Relaxed structures: SrAu2P

In SrAu2P, every Au atom was replaced by Cu, Zn or Ag. Each began in the structure of SrAu2P, and the atoms and the lattice relaxed within its symmetry.

SrAu2P (I-4m2), relaxed in optB88-vdW (CP2K):
{"group": "I-4m2", "cell": {"a": 4.41, "c": 9.709}, "sites": [["Au", "4e", 0, 0, 0.3555], ["P", "2c", 0, 0.5, 0.25], ["Sr", "2a", 0, 0, 0]]}

SrCu2P (I-4m2), relaxed in PBEsol (our DFT code):
{"group": "I-4m2", "cell": {"a": 4.127, "c": 8.98}, "sites": [["Cu", "4e", 0, 0, 0.3555], ["P", "2c", 0, 0.5, 0.25], ["Sr", "2a", 0, 0, 0]]}

SrCu2P (I-4m2), relaxed in optB88-vdW (CP2K):
{"group": "I-4m2", "cell": {"a": 4.206, "c": 9.214}, "sites": [["Cu", "4e", 0, 0, 0.3584], ["P", "2c", 0, 0.5, 0.25], ["Sr", "2a", 0, 0, 0]]}

SrZn2P (I-4m2), unstable to distortion according to a learned potential, relaxed in PBEsol (our DFT code):
{"group": "I-4m2", "cell": {"a": 4.206, "c": 9.564}, "sites": [["P", "2c", 0, 0.5, 0.25], ["Sr", "2a", 0, 0, 0], ["Zn", "4e", 0, 0, 0.3692]]}

SrZn2P (I-4m2), unstable to distortion according to a learned potential, relaxed in optB88-vdW (CP2K):
{"group": "I-4m2", "cell": {"a": 4.287, "c": 9.831}, "sites": [["P", "2c", 0, 0.5, 0.25], ["Sr", "2a", 0, 0, 0], ["Zn", "4e", 0, 0, 0.3711]]}

SrAg2P (I-4m2), relaxed in PBEsol (our DFT code):
{"group": "I-4m2", "cell": {"a": 4.42, "c": 9.44}, "sites": [["Ag", "4e", 0, 0, 0.354], ["P", "2c", 0, 0.5, 0.25], ["Sr", "2a", 0, 0, 0]]}

SrAg2P (I-4m2), relaxed in optB88-vdW (CP2K):
{"group": "I-4m2", "cell": {"a": 4.515, "c": 9.71}, "sites": [["Ag", "4e", 0, 0, 0.3572], ["P", "2c", 0, 0.5, 0.25], ["Sr", "2a", 0, 0, 0]]}

SrZn2P (I-4m2), held on the lattice of SrAu2P, relaxed in r2SCAN (our DFT code):
{"group": "I-4m2", "cell": {"a": 4.379, "c": 9.613}, "sites": [["P", "2c", 0, 0.5, 0.25], ["Sr", "2a", 0, 0, 0], ["Zn", "4e", 0, 0, 0.3694]]}

SrZn2P (I-4m2), held on the lattice of SrAu2P, relaxed in PBEsol (our DFT code):
{"group": "I-4m2", "cell": {"a": 4.348, "c": 9.474}, "sites": [["P", "2c", 0, 0.5, 0.25], ["Sr", "2a", 0, 0, 0], ["Zn", "4e", 0, 0, 0.3686]]}

SrZn2P (I-4m2), held on the lattice of SrAu2P, relaxed in optB88-vdW (CP2K):
{"group": "I-4m2", "cell": {"a": 4.41, "c": 9.71}, "sites": [["P", "2c", 0, 0.5, 0.25], ["Sr", "2a", 0, 0, 0], ["Zn", "4e", 0, 0, 0.3704]]}
